Relaxed structures: B4As3Sb

The amount of Si in B4As3Sb was varied, by putting it in place of one As atom (site 1 of 3) in cells of 32 and 16 atoms. In each cell the atoms and the lattice relaxed.

B4As3Sb (Cm), relaxed in r2SCAN (VASP):
{"group": "Cm", "cell": {"a": 11.503, "b": 3.469, "c": 6.019, "beta": 99.98}, "sites": [["As", "2a", 0.2488, 0, 0.7451], ["As", "2a", 0.253, 0.5, 0.256], ["As", "2a", 0.4988, 0, 0.501], ["B", "2a", 0.1843, 0.5, 0.5623], ["B", "2a", 0.1988, 0, 0.066], ["B", "2a", 0.4308, 0, 0.7923], ["B", "2a", 0.4357, 0.5, 0.3284], ["Sb", "2a", 0.4998, 0.5, 0.9988]]}

Si substituting for As (site 1 of 3) in B4As3Sb (Cm), 8.33% Si, relaxed in r2SCAN (VASP):
32
Lattice="-5.1794 -5.7562 0.0081 1.7224 -4.7172 5.9231 -1.7284 6.7933 5.9142" pbc="T T T"
Sb -5.177 -5.753 0.026
As -1.726 -2.658 1.523
B -5.156 -4.676 1.972
Si -3.451 -5.233 2.972
As -1.715 0.529 2.96
B -3.456 -7.256 3.326
B -5.178 -1.54 3.33
B -1.727 -1.538 3.329
As -3.451 -2.098 4.42
As 0.01 -2.092 4.407
As -1.727 3.666 4.411
B -3.46 -4.135 4.651
B -0.009 -4.131 4.684
B -1.734 1.626 4.678
Sb -5.17 -4.723 5.916
Sb -1.742 -4.726 5.915
Sb -3.454 1.04 5.941
B -1.732 -6.94 6.317
B -3.459 -1.177 6.314
B -0.002 -1.18 6.307
B -1.729 4.579 6.31
As -3.456 -7.378 7.447
As -1.728 -1.612 7.437
As -5.182 -1.609 7.452
B -5.187 -3.636 7.866
B -1.731 -3.637 7.866
B -3.486 2.121 7.885
As -3.456 -4.189 8.893
As -1.738 1.569 8.878
B -1.734 -0.499 9.249
As -3.467 -1.053 10.329
B -3.459 -3.092 10.61

Si substituting for As (site 1 of 3) in B4As3Sb (Cm), 8.33% Si, relaxed in PBEsol (Quantum ESPRESSO):
32
Lattice="-5.1654 -5.7408 0.0088 1.718 -4.7055 5.9062 -1.7229 6.7736 5.8949" pbc="T T T"
Sb -5.163 -5.739 0.028
As -1.721 -2.649 1.518
B -5.142 -4.665 1.965
As -1.71 0.525 2.949
Si -3.442 -5.223 2.962
B -3.446 -7.24 3.318
B -5.164 -1.537 3.319
B -1.722 -1.535 3.319
As -3.442 -2.091 4.406
As 0.01 -2.085 4.393
As -1.722 3.658 4.396
B -3.449 -4.127 4.643
B -0.007 -4.123 4.676
B -1.728 1.619 4.669
Sb -5.156 -4.712 5.899
Sb -1.737 -4.715 5.898
Sb -3.445 1.036 5.924
B -1.727 -6.918 6.299
B -3.449 -1.171 6.295
B -0.001 -1.174 6.288
B -1.723 4.569 6.289
As -3.447 -7.358 7.425
As -5.168 -1.604 7.428
As -1.723 -1.608 7.414
B -5.171 -3.63 7.84
B -1.725 -3.632 7.84
B -3.474 2.112 7.859
As -1.733 1.56 8.849
As -3.447 -4.182 8.865
B -1.729 -0.501 9.22
As -3.458 -1.05 10.296
B -3.447 -3.087 10.584

Si substituting for As (site 1 of 3) in B4As3Sb (Cm), 16.7% Si, relaxed in r2SCAN (VASP):
16
Lattice="1.7246 -5.7576 0.0053 6.8959 -0.0008 -0.0065 -3.4536 1.0371 5.9008" pbc="T T T"
Sb 0.01 -0.003 0.008
Sb 3.44 -0.002 0.005
B 3.449 -2.215 0.388
B 6.893 -2.224 0.387
As 1.726 -2.662 1.513
As 5.172 -2.657 1.518
B 1.697 -4.678 1.968
B 5.191 -4.675 1.964
As 3.449 -5.228 2.946
Si -1.722 0.514 2.949
B 1.72 -1.541 3.317
B 5.169 -1.509 3.301
As -0.011 -2.095 4.394
As 3.455 -2.09 4.388
B -0.009 -4.13 4.636
B 3.439 -4.13 4.668

Si substituting for As (site 1 of 3) in B4As3Sb (Cm), 16.7% Si, relaxed in PBEsol (Quantum ESPRESSO):
16
Lattice="1.719 -5.7428 0.0059 6.8796 0.001 -0.0035 -3.4426 1.0338 5.8774" pbc="T T T"
Sb 0.009 -0.004 0.007
Sb 3.432 -0.002 0.006
B 3.441 -2.204 0.388
B 6.877 -2.212 0.388
As 1.721 -2.652 1.508
As 5.159 -2.647 1.515
B 1.694 -4.667 1.959
B 5.179 -4.664 1.955
As 3.44 -5.217 2.935
Si 5.161 0.509 2.932
B 1.717 -1.537 3.305
B 5.158 -1.506 3.291
As -0.01 -2.087 4.377
As 3.448 -2.082 4.373
B -0.006 -4.122 4.623
B 3.433 -4.12 4.658
